Relaxed structures from a DFT study of Br on Ge's site in Ge (Fd-3m)

They can include metastable forms and reference structures, such as a clean host or a free molecule. Learned potentials proposed many of the starting structures, and made any amorphous part.

A periodic cell (BrGe53, charge -2, atomic moments summing to 0.5 μB), relaxed in r2SCAN:
54
Lattice="8.5147 -8.5147 0 8.5147 0 8.5147 0 -8.5147 8.5147" pbc="T T T"
Br 1.092 -0.675 0.636
Ge 8.158 -6.606 1.672
Ge 5.07 -3.688 2.153
Ge 2.558 -1.136 2.551
Ge 6.514 -7.605 3.429
Ge 3.555 -4.989 3.63
Ge 9.201 -10.708 3.697
Ge 7.765 -9.139 4.915
Ge 10.578 -6.333 4.918
Ge 7.77 -3.638 4.883
Ge 4.894 -6.503 5.016
Ge 4.951 -0.682 4.974
Ge 2.102 -3.606 5.064
Ge 12.048 -10.622 6.419
Ge 6.329 -10.526 6.376
Ge 9.213 -7.78 6.382
Ge 6.313 -4.978 6.365
Ge 9.195 -13.435 6.509
Ge 3.332 -7.654 6.589
Ge 7.567 -0.841 7.583
Ge 7.722 -11.969 7.786
Ge 4.869 -9.152 7.817
Ge 10.628 -9.183 7.824
Ge 7.775 -6.356 7.79
Ge 13.479 -6.305 7.817
Ge 4.926 -3.563 7.822
Ge 10.614 -3.526 7.781
Ge 10.23 -14.933 8.15
Ge 11.943 -13.453 9.192
Ge 3.705 -10.81 9.242
Ge 9.199 -10.613 9.244
Ge 14.811 -10.627 9.226
Ge 6.35 -7.769 9.238
Ge 12.07 -7.762 9.235
Ge 9.21 -4.945 9.23
Ge 6.522 -13.541 9.268
Ge 4.932 -6.297 10.602
Ge 7.802 -3.484 10.625
Ge 10.634 -12.009 10.683
Ge 7.785 -9.181 10.658
Ge 13.513 -9.137 10.681
Ge 10.637 -6.353 10.66
Ge 9.13 -13.56 11.908
Ge 12.088 -16.236 12.089
Ge 14.88 -13.409 12.062
Ge 6.371 -10.641 12.07
Ge 12.035 -10.541 12.076
Ge 9.199 -7.756 12.102
Ge 13.444 -11.99 13.475
Ge 10.62 -9.156 13.545
Ge 7.804 -6.282 13.494
Ge 9.147 -10.71 14.793
Ge 14.845 -16.224 14.86
Ge 12.033 -13.463 14.88

A periodic cell (BrGe127, atomic moments summing to 0.6 μB), relaxed in r2SCAN:
128
Lattice="11.353 -11.353 0 11.353 0 11.353 0 -11.353 11.353" pbc="T T T"
Br 11.961 -10.748 1.379
Ge 7.798 -6.379 2.135
Ge 4.973 -3.553 2.136
Ge 10.396 -8.97 2.373
Ge 2.38 -0.962 2.375
Ge 12.06 -13.552 3.62
Ge 9.153 -10.64 3.617
Ge 6.384 -7.807 3.56
Ge 3.546 -4.969 3.561
Ge 10.65 -12.052 4.971
Ge 7.761 -9.22 5.019
Ge 13.472 -9.234 4.971
Ge 4.967 -6.386 4.972
Ge 10.639 -6.354 5.008
Ge 2.132 -3.591 5.019
Ge 7.802 -3.55 4.974
Ge 4.997 -0.713 5.009
Ge 12.058 -16.337 6.423
Ge 9.225 -13.48 6.386
Ge 14.903 -13.486 6.408
Ge 6.367 -10.647 6.423
Ge 12.062 -10.644 6.406
Ge 3.544 -7.807 6.397
Ge 9.219 -7.801 6.407
Ge 6.384 -4.968 6.403
Ge 10.637 -14.897 7.81
Ge 7.807 -12.068 7.809
Ge 13.482 -12.064 7.818
Ge 4.957 -9.222 7.819
Ge 10.64 -9.222 7.816
Ge 16.313 -9.219 7.809
Ge 2.129 -6.394 7.819
Ge 7.801 -6.383 7.824
Ge 13.486 -6.392 7.808
Ge 4.969 -3.55 7.824
Ge 10.639 -3.544 7.813
Ge 7.806 -0.712 7.814
Ge 12.057 -19.161 9.219
Ge 9.214 -16.315 9.228
Ge 14.9 -16.329 9.245
Ge 6.388 -13.491 9.227
Ge 12.057 -13.482 9.236
Ge 17.746 -13.482 9.245
Ge 3.543 -10.647 9.219
Ge 9.221 -10.647 9.235
Ge 14.899 -10.639 9.236
Ge 6.373 -7.803 9.244
Ge 12.065 -7.806 9.236
Ge 9.222 -4.958 9.245
Ge 10.599 -0.755 10.536
Ge 10.653 -17.726 10.629
Ge 13.479 -14.902 10.647
Ge 4.979 -12.051 10.63
Ge 16.321 -12.059 10.647
Ge 2.143 -9.209 10.579
Ge 7.801 -9.225 10.646
Ge 19.146 -9.233 10.633
Ge 10.646 -6.384 10.646
Ge 16.322 -6.381 10.649
Ge 13.472 -3.559 10.631
Ge 7.797 -14.906 10.653
Ge 10.643 -12.061 10.65
Ge 13.48 -9.225 10.652
Ge 4.964 -6.387 10.669
Ge 7.804 -3.548 10.666
Ge 14.879 -19.179 12.046
Ge 9.185 -19.115 12.024
Ge 3.589 -13.52 12.024
Ge 20.591 -13.466 12.044
Ge 6.381 -16.323 12.087
Ge 12.055 -16.314 12.072
Ge 17.738 -16.32 12.079
Ge 9.221 -13.484 12.068
Ge 14.898 -13.479 12.069
Ge 6.391 -10.649 12.072
Ge 12.06 -10.643 12.077
Ge 17.733 -10.637 12.073
Ge 9.223 -7.806 12.067
Ge 14.902 -7.803 12.069
Ge 12.068 -4.972 12.073
Ge 13.482 -17.738 13.467
Ge 10.637 -14.898 13.488
Ge 16.318 -14.896 13.486
Ge 7.807 -12.068 13.487
Ge 13.48 -12.064 13.488
Ge 19.163 -12.056 13.471
Ge 4.965 -9.224 13.467
Ge 10.64 -9.222 13.487
Ge 16.315 -9.22 13.489
Ge 7.807 -6.388 13.487
Ge 13.485 -6.39 13.488
Ge 10.648 -3.542 13.469
Ge 17.734 -19.164 14.903
Ge 9.224 -16.319 14.914
Ge 14.894 -16.322 14.903
Ge 20.582 -16.312 14.9
Ge 6.386 -13.48 14.915
Ge 12.058 -13.483 14.911
Ge 17.744 -13.474 14.902
Ge 9.221 -10.644 14.908
Ge 14.898 -10.643 14.911
Ge 12.06 -7.803 14.91
Ge 14.964 -21.988 14.957
Ge 12.073 -19.093 14.959
Ge 16.317 -17.741 16.313
Ge 13.474 -14.908 16.322
Ge 19.159 -14.897 16.314
Ge 10.639 -12.062 16.324
Ge 16.325 -12.058 16.32
Ge 7.797 -9.23 16.322
Ge 13.479 -9.223 16.323
Ge 10.644 -6.378 16.32
Ge 14.899 -19.16 17.738
Ge 20.572 -19.155 17.731
Ge 17.738 -16.32 17.736
Ge 9.223 -13.48 17.75
Ge 14.902 -13.485 17.73
Ge 12.06 -10.643 17.742
Ge 17.745 -21.997 17.77
Ge 12.06 -16.312 17.771
Ge 13.488 -12.065 19.143
Ge 10.638 -9.215 19.145
Ge 19.157 -17.739 19.152
Ge 16.318 -14.901 19.15
Ge 20.571 -21.987 20.56
Ge 17.733 -19.151 20.579
Ge 14.907 -16.324 20.577
Ge 12.072 -13.487 20.558

A periodic cell (BrGe53, atomic moments summing to 0.6 μB), relaxed in r2SCAN:
54
Lattice="8.5147 -8.5147 0 8.5147 0 8.5147 0 -8.5147 8.5147" pbc="T T T"
Ge 7.864 -6.531 1.912
Ge 5.008 -3.585 2.119
Ge 2.478 -0.987 2.426
Ge 6.422 -7.739 3.48
Ge 3.535 -4.96 3.529
Ge 9.182 -10.661 3.582
Ge 7.771 -9.185 4.943
Ge 5.002 -6.351 4.902
Ge 10.592 -6.362 4.927
Ge 7.829 -3.556 4.902
Ge 2.129 -3.562 4.978
Ge 5 -0.714 4.973
Ge 3.618 -7.818 6.258
Ge 9.141 -13.472 6.369
Ge 6.369 -10.637 6.362
Ge 12.072 -10.637 6.387
Ge 9.231 -7.814 6.371
Ge 6.409 -4.946 6.353
Ge 2.37 -6.189 7.546
Ge 7.709 -0.676 7.694
Ge 7.739 -12.063 7.807
Ge 4.961 -9.21 7.78
Ge 10.642 -9.224 7.792
Ge 7.812 -6.378 7.765
Ge 13.425 -6.321 7.776
Ge 5.02 -3.515 7.779
Ge 10.594 -3.504 7.772
Br 1.529 -8.156 8.999
Ge 12.122 -13.424 9.227
Ge 3.625 -10.724 9.197
Ge 9.218 -10.66 9.191
Ge 14.91 -10.594 9.221
Ge 6.402 -7.804 9.193
Ge 12.063 -7.796 9.202
Ge 9.222 -4.96 9.203
Ge 6.385 -13.53 9.252
Ge 10.61 -12.087 10.625
Ge 7.806 -9.233 10.604
Ge 13.477 -9.198 10.638
Ge 4.989 -6.391 10.608
Ge 10.64 -6.379 10.609
Ge 7.804 -3.537 10.602
Ge 9.139 -13.562 11.957
Ge 14.887 -13.453 12.045
Ge 6.397 -10.641 12.046
Ge 12.04 -10.641 12.016
Ge 9.21 -7.793 12.024
Ge 12.131 -16.264 12.132
Ge 13.45 -12.042 13.449
Ge 10.621 -9.223 13.427
Ge 7.771 -6.391 13.431
Ge 14.832 -16.255 14.883
Ge 12.002 -13.442 14.865
Ge 9.176 -10.612 14.86

A periodic cell (BrGe53, atomic moments summing to 0.5 μB), relaxed in r2SCAN:
54
Lattice="8.5147 -8.5147 0 8.5147 0 8.5147 0 -8.5147 8.5147" pbc="T T T"
Ge 7.911 -6.486 1.993
Ge 4.992 -3.54 2.181
Ge 2.33 -0.898 2.325
Ge 6.429 -7.728 3.51
Ge 9.164 -10.659 3.6
Ge 3.53 -4.951 3.566
Ge 4.998 -6.348 4.933
Ge 7.763 -9.186 4.974
Ge 10.573 -6.337 4.99
Ge 2.112 -3.556 5.003
Ge 7.786 -3.541 4.974
Ge 4.923 -0.68 5.007
Ge 3.613 -7.805 6.299
Ge 9.141 -13.475 6.41
Ge 6.37 -10.633 6.4
Ge 12.043 -10.649 6.435
Ge 9.215 -7.812 6.413
Ge 6.368 -4.95 6.417
Ge 7.284 -1.204 7.282
Ge 2.274 -6.291 7.643
Ge 7.742 -12.062 7.848
Ge 4.961 -9.204 7.804
Ge 10.623 -9.226 7.838
Ge 7.791 -6.382 7.809
Ge 10.638 -3.529 7.832
Ge 13.459 -6.314 7.863
Ge 4.898 -3.605 7.856
Br 1.16 -8.339 8.74
Ge 3.612 -10.683 9.233
Ge 9.205 -10.658 9.249
Ge 6.38 -7.8 9.242
Ge 12.057 -7.798 9.24
Ge 9.216 -4.967 9.234
Ge 6.402 -13.498 9.333
Ge 12.004 -13.508 9.325
Ge 14.832 -10.683 9.289
Ge 10.639 -6.374 10.648
Ge 7.792 -3.564 10.65
Ge 10.568 -12.093 10.707
Ge 7.783 -9.231 10.652
Ge 13.48 -9.19 10.677
Ge 4.954 -6.408 10.67
Ge 12.049 -10.647 12.048
Ge 12.02 -16.26 12.127
Ge 9.093 -13.537 12.06
Ge 14.873 -13.469 12.087
Ge 6.365 -10.603 12.123
Ge 9.209 -7.796 12.055
Ge 10.642 -9.213 13.446
Ge 13.454 -12.047 13.496
Ge 7.779 -6.394 13.468
Ge 14.827 -16.23 14.916
Ge 12.037 -13.46 14.93
Ge 9.269 -10.676 14.85

A periodic cell (BrGe53, charge +1), relaxed in r2SCAN:
54
Lattice="8.5147 -8.5147 0 8.5147 0 8.5147 0 -8.5147 8.5147" pbc="T T T"
Ge 4.979 -3.551 2.151
Ge 7.633 -6.202 2.275
Ge 2.343 -0.92 2.298
Ge 9.226 -10.68 3.581
Ge 6.373 -7.813 3.571
Ge 3.55 -4.979 3.551
Ge 7.815 -9.227 4.967
Ge 4.965 -6.38 4.976
Ge 10.64 -6.401 4.966
Ge 2.149 -3.571 4.983
Ge 7.801 -3.541 4.971
Ge 4.988 -0.728 4.977
Ge 9.184 -13.476 6.375
Ge 6.39 -10.647 6.388
Ge 12.072 -10.648 6.398
Ge 3.567 -7.849 6.368
Ge 9.229 -7.813 6.394
Ge 6.397 -4.971 6.394
Ge 7.687 -0.85 7.638
Ge 2.26 -6.267 7.656
Ge 7.801 -12.057 7.813
Ge 4.981 -9.235 7.812
Ge 10.648 -9.231 7.8
Ge 7.81 -6.394 7.799
Ge 13.476 -6.386 7.809
Ge 4.973 -3.557 7.801
Ge 10.655 -3.569 7.808
Ge 6.357 -13.457 9.222
Ge 3.59 -10.69 9.218
Ge 9.231 -10.644 9.226
Ge 6.397 -7.81 9.226
Ge 12.065 -7.813 9.225
Ge 9.228 -4.978 9.226
Br 9.239 -16.373 9.262
Ge 12.08 -13.478 9.271
Ge 14.899 -10.66 9.262
Ge 10.634 -12.059 10.647
Ge 7.808 -9.233 10.632
Ge 13.479 -9.221 10.645
Ge 4.983 -6.409 10.648
Ge 10.652 -6.39 10.632
Ge 7.82 -3.567 10.647
Ge 9.23 -7.811 12.046
Ge 12.096 -16.323 12.098
Ge 9.234 -13.464 12.092
Ge 14.9 -13.485 12.072
Ge 12.073 -10.655 12.068
Ge 6.401 -10.64 12.069
Ge 13.484 -12.071 13.486
Ge 10.644 -9.231 13.45
Ge 7.81 -6.401 13.453
Ge 14.89 -16.292 14.889
Ge 12.064 -13.494 14.9
Ge 9.271 -10.673 14.881

A periodic cell (BrGe53, charge +2, net moment 1 μB), relaxed in HSE06:
54
Lattice="8.5147 -8.5147 0 8.5147 0 8.5147 0 -8.5147 8.5147" pbc="T T T"
Ge 4.97 -3.544 2.141
Ge 7.612 -6.189 2.309
Ge 2.325 -0.9 2.308
Ge 3.544 -4.971 3.54
Ge 9.182 -10.665 3.574
Ge 6.361 -7.848 3.575
Ge 7.807 -9.222 4.991
Ge 4.971 -6.367 4.956
Ge 10.641 -6.389 4.99
Ge 2.148 -3.543 4.954
Ge 7.789 -3.546 4.956
Ge 4.967 -0.725 4.955
Ge 9.181 -13.447 6.35
Ge 6.382 -10.648 6.397
Ge 12.059 -10.636 6.389
Ge 3.581 -7.849 6.352
Ge 9.224 -7.805 6.401
Ge 6.393 -4.97 6.389
Ge 2.296 -6.218 7.625
Ge 7.632 -0.883 7.616
Ge 7.814 -12.04 7.81
Ge 4.992 -9.215 7.811
Ge 10.644 -9.223 7.794
Ge 7.807 -6.384 7.794
Ge 13.46 -6.394 7.812
Ge 10.637 -3.568 7.812
Ge 4.967 -3.547 7.78
Br 9.227 -16.308 9.071
Ge 6.357 -13.451 9.189
Ge 3.579 -10.669 9.189
Ge 9.229 -10.626 9.224
Ge 6.406 -7.8 9.225
Ge 12.046 -7.809 9.226
Ge 9.221 -4.982 9.225
Ge 12.087 -13.457 9.293
Ge 14.877 -10.666 9.292
Ge 10.634 -12.031 10.642
Ge 7.807 -9.224 10.629
Ge 13.448 -9.216 10.643
Ge 5.001 -6.395 10.642
Ge 10.646 -6.382 10.63
Ge 7.814 -3.579 10.642
Ge 9.226 -7.803 12.037
Ge 12.089 -16.277 12.09
Ge 9.266 -13.456 12.091
Ge 14.895 -13.475 12.085
Ge 12.068 -10.651 12.086
Ge 6.396 -10.633 12.055
Ge 10.633 -9.212 13.446
Ge 7.817 -6.397 13.446
Ge 13.481 -12.064 13.494
Ge 14.87 -16.276 14.866
Ge 12.065 -13.479 14.913
Ge 9.27 -10.674 14.866

A periodic cell (BrGe53, charge +1), relaxed in HSE06:
54
Lattice="8.5147 -8.5147 0 8.5147 0 8.5147 0 -8.5147 8.5147" pbc="T T T"
Ge 4.963 -3.538 2.157
Ge 7.605 -6.164 2.3
Ge 2.299 -0.871 2.261
Ge 9.213 -10.66 3.574
Ge 6.353 -7.806 3.584
Ge 3.536 -4.969 3.554
Ge 7.806 -9.217 4.971
Ge 4.946 -6.367 4.985
Ge 10.634 -6.39 4.972
Ge 2.137 -3.554 4.976
Ge 7.787 -3.522 4.981
Ge 4.978 -0.716 4.971
Ge 9.169 -13.458 6.364
Ge 6.38 -10.635 6.388
Ge 12.061 -10.634 6.392
Ge 3.554 -7.849 6.376
Ge 9.216 -7.799 6.396
Ge 6.381 -4.956 6.398
Ge 7.686 -0.821 7.647
Ge 2.234 -6.261 7.665
Ge 7.793 -12.041 7.808
Ge 4.976 -9.227 7.814
Ge 10.639 -9.218 7.793
Ge 7.799 -6.379 7.797
Ge 13.464 -6.383 7.809
Ge 10.646 -3.562 7.812
Ge 4.959 -3.54 7.803
Ge 6.338 -13.435 9.211
Ge 3.576 -10.674 9.218
Ge 9.22 -10.627 9.221
Ge 6.386 -7.793 9.225
Ge 12.046 -7.802 9.225
Ge 9.214 -4.968 9.226
Br 9.189 -16.263 9.273
Ge 12.065 -13.463 9.275
Ge 14.887 -10.641 9.265
Ge 10.623 -12.037 10.647
Ge 7.797 -9.219 10.626
Ge 13.461 -9.204 10.646
Ge 4.974 -6.392 10.649
Ge 10.642 -6.374 10.63
Ge 7.81 -3.552 10.645
Ge 9.219 -7.798 12.038
Ge 12.082 -16.31 12.09
Ge 14.887 -13.465 12.07
Ge 9.233 -13.44 12.105
Ge 6.395 -10.626 12.064
Ge 12.063 -10.641 12.075
Ge 10.63 -9.214 13.446
Ge 7.8 -6.384 13.44
Ge 13.473 -12.057 13.489
Ge 14.883 -16.276 14.878
Ge 12.058 -13.482 14.903
Ge 9.267 -10.655 14.887

A periodic cell (BrGe53, net moment 1 μB), relaxed in HSE06:
54
Lattice="8.5147 -8.5147 0 8.5147 0 8.5147 0 -8.5147 8.5147" pbc="T T T"
Br 8.743 -8.286 1.304
Ge 4.991 -3.507 2.124
Ge 7.609 -6.143 2.301
Ge 2.354 -0.9 2.307
Ge 3.562 -4.936 3.542
Ge 9.231 -10.688 3.586
Ge 6.332 -7.779 3.579
Ge 7.83 -9.182 4.928
Ge 10.661 -6.35 4.945
Ge 4.929 -6.371 4.98
Ge 2.128 -3.575 4.986
Ge 7.817 -3.5 4.967
Ge 4.996 -0.678 4.97
Ge 9.3 -13.508 6.446
Ge 6.412 -10.603 6.356
Ge 12.075 -10.633 6.365
Ge 9.242 -7.771 6.368
Ge 3.507 -7.713 6.441
Ge 6.38 -4.938 6.363
Ge 7.667 -0.836 7.642
Ge 7.857 -12.018 7.745
Ge 4.995 -9.157 7.742
Ge 10.661 -9.201 7.768
Ge 7.811 -6.352 7.768
Ge 13.495 -6.346 7.789
Ge 4.924 -3.576 7.785
Ge 10.668 -3.523 7.786
Ge 1.939 -6.562 7.929
Ge 11.984 -13.542 9.127
Ge 6.393 -13.389 9.169
Ge 14.843 -10.687 9.189
Ge 3.623 -10.621 9.166
Ge 9.242 -10.607 9.21
Ge 6.404 -7.772 9.21
Ge 12.07 -7.773 9.199
Ge 9.24 -4.944 9.2
Ge 10.687 -12.039 10.575
Ge 7.83 -9.184 10.621
Ge 13.491 -9.195 10.598
Ge 10.664 -6.35 10.618
Ge 4.973 -6.326 10.574
Ge 7.816 -3.527 10.601
Ge 14.917 -13.462 12.037
Ge 12.072 -10.611 12.033
Ge 12.125 -16.255 12.057
Ge 9.273 -13.401 12.057
Ge 6.414 -10.595 12.058
Ge 9.248 -7.768 12.052
Ge 13.508 -12.02 13.436
Ge 10.705 -9.155 13.455
Ge 7.862 -6.313 13.457
Ge 14.932 -16.235 14.865
Ge 12.095 -13.438 14.875
Ge 9.296 -10.6 14.861

A periodic cell (BrGe53, charge -1), relaxed in HSE06:
54
Lattice="8.5147 -8.5147 0 8.5147 0 8.5147 0 -8.5147 8.5147" pbc="T T T"
Br 9.249 -7.781 2.089
Ge 4.966 -3.548 2.128
Ge 7.486 -6.067 2.388
Ge 2.448 -1.028 2.388
Ge 3.531 -4.982 3.544
Ge 9.225 -10.768 3.597
Ge 6.26 -7.803 3.595
Ge 7.818 -9.21 4.907
Ge 10.631 -6.399 4.904
Ge 4.891 -6.381 5.025
Ge 2.132 -3.625 5.027
Ge 7.799 -3.467 5.03
Ge 5.047 -0.714 5.027
Ge 6.385 -10.647 6.308
Ge 9.227 -13.592 6.394
Ge 12.099 -10.679 6.393
Ge 3.438 -7.805 6.389
Ge 9.226 -7.803 6.359
Ge 6.349 -4.93 6.394
Ge 7.829 -12.06 7.711
Ge 4.969 -9.202 7.71
Ge 13.481 -6.406 7.712
Ge 10.621 -3.548 7.713
Ge 10.656 -9.233 7.755
Ge 7.795 -6.374 7.754
Ge 1.731 -6.788 7.857
Ge 4.966 -3.548 7.889
Ge 11.889 -13.656 9.016
Ge 15.076 -10.466 9.013
Ge 6.325 -13.417 9.124
Ge 3.612 -10.705 9.124
Ge 9.222 -10.653 9.182
Ge 6.376 -7.81 9.181
Ge 12.074 -7.798 9.183
Ge 9.229 -4.955 9.183
Ge 10.656 -12.123 10.524
Ge 13.541 -9.234 10.526
Ge 4.909 -6.375 10.525
Ge 7.794 -3.486 10.524
Ge 7.808 -9.222 10.592
Ge 10.639 -6.388 10.593
Ge 14.887 -13.466 11.927
Ge 12.077 -10.658 11.928
Ge 9.224 -7.805 12.036
Ge 12.194 -16.322 12.112
Ge 9.222 -13.351 12.115
Ge 6.402 -10.627 12.057
Ge 13.481 -12.063 13.371
Ge 10.68 -9.266 13.382
Ge 7.766 -6.347 13.383
Ge 12.064 -13.478 14.825
Ge 15.011 -16.324 14.91
Ge 9.217 -10.532 14.915
Ge 8.206 -8.819 16.377

A periodic cell (BrGe53, charge -2, net moment 1 μB), relaxed in HSE06:
54
Lattice="8.5147 -8.5147 0 8.5147 0 8.5147 0 -8.5147 8.5147" pbc="T T T"
Br 9.248 -7.786 2.124
Ge 4.968 -3.545 2.1
Ge 7.476 -6.05 2.375
Ge 2.468 -1.045 2.379
Ge 3.543 -4.972 3.54
Ge 9.238 -10.77 3.597
Ge 6.261 -7.789 3.593
Ge 7.821 -9.208 4.881
Ge 10.631 -6.401 4.881
Ge 4.884 -6.393 5.025
Ge 2.122 -3.633 5.028
Ge 7.812 -3.458 5.035
Ge 5.059 -0.704 5.034
Ge 6.396 -10.636 6.301
Ge 9.227 -7.804 6.345
Ge 9.248 -13.602 6.408
Ge 12.097 -10.679 6.385
Ge 3.429 -7.785 6.403
Ge 6.351 -4.933 6.384
Ge 7.831 -12.063 7.703
Ge 4.967 -9.202 7.702
Ge 13.486 -6.404 7.707
Ge 10.622 -3.545 7.707
Ge 10.655 -9.231 7.751
Ge 7.798 -6.377 7.75
Ge 1.736 -6.782 7.917
Ge 4.964 -3.552 7.885
Ge 8.207 -0.307 7.933
Ge 11.897 -13.649 9.019
Ge 15.068 -10.476 9.013
Ge 6.338 -13.425 9.117
Ge 3.602 -10.693 9.116
Ge 9.219 -10.651 9.179
Ge 6.379 -7.814 9.178
Ge 12.073 -7.794 9.18
Ge 9.233 -4.957 9.181
Ge 10.651 -12.118 10.533
Ge 13.538 -9.229 10.533
Ge 4.913 -6.382 10.534
Ge 7.799 -3.491 10.533
Ge 7.805 -9.226 10.597
Ge 10.645 -6.384 10.599
Ge 14.89 -13.47 11.939
Ge 12.076 -10.655 11.939
Ge 9.225 -7.806 12.035
Ge 12.198 -16.338 12.116
Ge 9.21 -13.35 12.118
Ge 6.394 -10.636 12.058
Ge 13.482 -12.063 13.382
Ge 10.674 -9.26 13.399
Ge 7.772 -6.355 13.399
Ge 12.055 -13.487 14.819
Ge 15.025 -16.342 14.932
Ge 9.199 -10.519 14.934

A periodic cell (BrGe53, charge -3), relaxed in HSE06:
54
Lattice="8.5147 -8.5147 0 8.5147 0 8.5147 0 -8.5147 8.5147" pbc="T T T"
Ge 2.214 -0.786 1.941
Br 8.972 -7.497 2.162
Ge 5.155 -3.739 2.19
Ge 7.15 -5.723 2.624
Ge 9.304 -10.636 3.477
Ge 6.204 -7.77 3.637
Ge 3.549 -5.001 3.589
Ge 7.825 -9.192 4.842
Ge 10.617 -6.406 4.846
Ge 2.108 -3.558 4.952
Ge 4.99 -0.691 4.956
Ge 4.82 -6.441 5.125
Ge 7.853 -3.402 5.135
Ge 6.416 -10.619 6.276
Ge 9.213 -7.792 6.337
Ge 9.302 -13.594 6.368
Ge 12.097 -10.675 6.369
Ge 6.349 -4.939 6.401
Ge 3.418 -7.852 6.506
Ge 7.867 -12.051 7.64
Ge 13.482 -6.44 7.642
Ge 10.649 -9.225 7.736
Ge 4.957 -9.3 7.766
Ge 7.794 -6.381 7.776
Ge 10.711 -3.546 7.764
Ge 4.959 -3.548 7.888
Ge 1.728 -6.78 7.969
Ge 8.21 -0.293 7.993
Ge 11.906 -13.644 9.037
Ge 6.436 -13.518 8.983
Ge 15.063 -10.484 9.03
Ge 9.218 -10.651 9.171
Ge 6.365 -7.833 9.184
Ge 12.075 -7.789 9.171
Ge 9.245 -4.951 9.185
Ge 3.695 -10.803 9.293
Ge 10.643 -12.115 10.541
Ge 13.535 -9.219 10.54
Ge 7.8 -9.238 10.61
Ge 4.902 -6.4 10.555
Ge 10.653 -6.383 10.61
Ge 7.816 -3.48 10.552
Ge 14.902 -13.481 11.924
Ge 12.064 -16.402 12.001
Ge 12.076 -10.654 11.957
Ge 9.235 -7.819 12.043
Ge 6.421 -10.653 12.102
Ge 9.195 -13.294 12.166
Ge 13.498 -12.076 13.38
Ge 10.674 -9.267 13.436
Ge 7.781 -6.363 13.403
Ge 12.043 -13.508 14.794
Ge 15.02 -16.396 14.892
Ge 9.257 -10.511 15.04

A periodic cell (BrGe53, charge +3), relaxed in HSE06:
54
Lattice="8.5147 -8.5147 0 8.5147 0 8.5147 0 -8.5147 8.5147" pbc="T T T"
Ge 4.967 -3.541 2.137
Ge 7.605 -6.197 2.339
Ge 2.327 -0.907 2.346
Ge 3.542 -4.971 3.527
Ge 9.146 -10.67 3.576
Ge 6.355 -7.885 3.58
Ge 4.981 -6.354 4.941
Ge 7.782 -3.554 4.944
Ge 2.158 -3.532 4.938
Ge 4.956 -0.734 4.941
Ge 7.804 -9.227 5.013
Ge 10.643 -6.384 5.008
Ge 9.184 -13.44 6.339
Ge 3.591 -7.85 6.343
Ge 6.38 -10.656 6.41
Ge 12.054 -10.63 6.384
Ge 9.226 -7.805 6.405
Ge 6.401 -4.974 6.386
Ge 2.334 -6.184 7.614
Ge 7.599 -0.909 7.621
Ge 7.827 -12.041 7.813
Ge 5 -9.205 7.812
Ge 10.643 -9.224 7.793
Ge 7.81 -6.385 7.793
Ge 13.454 -6.405 7.814
Ge 10.625 -3.571 7.813
Ge 4.971 -3.543 7.759
Br 9.228 -16.293 9.044
Ge 6.356 -13.453 9.173
Ge 3.575 -10.663 9.17
Ge 9.231 -10.622 9.225
Ge 6.414 -7.798 9.226
Ge 12.039 -7.811 9.227
Ge 9.221 -4.987 9.227
Ge 12.106 -13.442 9.303
Ge 14.861 -10.681 9.31
Ge 10.642 -12.019 10.635
Ge 7.811 -9.222 10.628
Ge 13.428 -9.227 10.641
Ge 5.018 -6.387 10.636
Ge 10.642 -6.387 10.629
Ge 7.804 -3.598 10.64
Ge 6.395 -10.632 12.044
Ge 9.226 -7.804 12.037
Ge 12.092 -16.242 12.091
Ge 9.296 -13.452 12.092
Ge 14.895 -13.477 12.102
Ge 12.065 -10.655 12.102
Ge 10.629 -9.207 13.448
Ge 13.48 -12.066 13.504
Ge 7.823 -6.403 13.45
Ge 14.86 -16.275 14.858
Ge 12.067 -13.475 14.925
Ge 9.27 -10.677 14.861

A periodic cell (BrGe53, charge +2, net moment 1 μB), relaxed in DD-RSH-CAM:
54
Lattice="8.5147 -8.5147 0 8.5147 0 8.5147 0 -8.5147 8.5147" pbc="T T T"
Ge 4.969 -3.543 2.139
Ge 7.621 -6.199 2.304
Ge 2.316 -0.891 2.302
Ge 3.544 -4.971 3.539
Ge 9.178 -10.663 3.571
Ge 6.364 -7.852 3.573
Ge 7.807 -9.223 4.993
Ge 4.972 -6.368 4.955
Ge 10.641 -6.388 4.992
Ge 2.146 -3.542 4.953
Ge 7.791 -3.547 4.955
Ge 4.966 -0.723 4.955
Ge 9.18 -13.45 6.351
Ge 6.382 -10.648 6.399
Ge 12.059 -10.636 6.388
Ge 3.579 -7.85 6.354
Ge 9.224 -7.805 6.4
Ge 6.393 -4.969 6.389
Ge 2.294 -6.22 7.63
Ge 7.634 -0.88 7.621
Ge 7.814 -12.041 7.811
Ge 4.992 -9.214 7.811
Ge 10.644 -9.223 7.793
Ge 7.807 -6.384 7.793
Ge 13.46 -6.395 7.813
Ge 10.636 -3.567 7.812
Ge 4.967 -3.547 7.782
Br 9.227 -16.307 9.068
Ge 6.362 -13.455 9.189
Ge 3.574 -10.665 9.188
Ge 9.229 -10.626 9.223
Ge 6.406 -7.799 9.224
Ge 12.045 -7.809 9.225
Ge 9.221 -4.982 9.224
Ge 12.086 -13.458 9.296
Ge 14.878 -10.665 9.295
Ge 10.634 -12.029 10.642
Ge 7.806 -9.225 10.628
Ge 13.445 -9.217 10.643
Ge 5.003 -6.395 10.642
Ge 10.647 -6.382 10.629
Ge 7.814 -3.582 10.642
Ge 9.226 -7.804 12.035
Ge 12.086 -16.274 12.088
Ge 9.269 -13.458 12.089
Ge 14.895 -13.475 12.087
Ge 12.068 -10.652 12.088
Ge 6.396 -10.633 12.055
Ge 10.632 -9.211 13.445
Ge 7.818 -6.398 13.445
Ge 13.481 -12.065 13.496
Ge 14.872 -16.275 14.868
Ge 12.065 -13.479 14.915
Ge 9.271 -10.671 14.868
